Relaxed structures: PtSnMoS6

In PtSnMoS6, a fraction x of the Mo atoms was replaced by W. Every composition used one cell of 18 atoms with 2 of these sites, and the atoms and the lattice relaxed.

PtSnMoS6 (C2), relaxed in r2SCAN+rVV10 (VASP):
{"group": "C2", "cell": {"a": 6.257, "b": 10.835, "c": 5.563, "beta": 90.0}, "sites": [["Mo", "2a", 0, 0.3332, 0], ["Pt", "2a", 0, 0.6667, 0], ["S", "4c", 0.1393, 0.5014, 0.239], ["S", "4c", 0.1784, 0.819, 0.2393], ["S", "4c", 0.1824, 0.1797, 0.2392], ["Sn", "2a", 0, 0.9999, 0]]}

PtSnMoS6 (C2), relaxed in rev-vdW-DF2 (Quantum ESPRESSO):
{"group": "C2", "cell": {"a": 6.308, "b": 10.921, "c": 5.457, "beta": 90.03}, "sites": [["Mo", "2a", 0, 0.6667, 0], ["Pt", "2a", 0, 0.3333, 0], ["S", "4c", 0.1354, 0.4991, 0.7556], ["S", "4c", 0.1811, 0.1828, 0.7553], ["S", "4c", 0.1836, 0.8181, 0.7554], ["Sn", "2a", 0, 0, 0]]}

PtSnWS6 (C2), relaxed in r2SCAN+rVV10 (VASP):
{"group": "C2", "cell": {"a": 6.271, "b": 10.861, "c": 5.622, "beta": 90.02}, "sites": [["Pt", "2a", 0, 0.3333, 0], ["S", "4c", 0.1362, 0.4998, 0.7634], ["S", "4c", 0.1816, 0.182, 0.7632], ["S", "4c", 0.1821, 0.8182, 0.7633], ["Sn", "2a", 0, 0.0001, 0], ["W", "2a", 0, 0.6667, 0]]}

PtSnWS6 (C2), relaxed in rev-vdW-DF2 (Quantum ESPRESSO):
{"group": "C2", "cell": {"a": 6.316, "b": 10.937, "c": 5.549, "beta": 90.0}, "sites": [["Pt", "2a", 0, 0.6667, 0], ["S", "4c", 0.1331, 0.5, 0.2412], ["S", "4c", 0.1835, 0.1836, 0.2413], ["S", "4c", 0.1837, 0.8165, 0.2413], ["Sn", "2a", 0, 0.9999, 0], ["W", "2a", 0, 0.3333, 0]]}
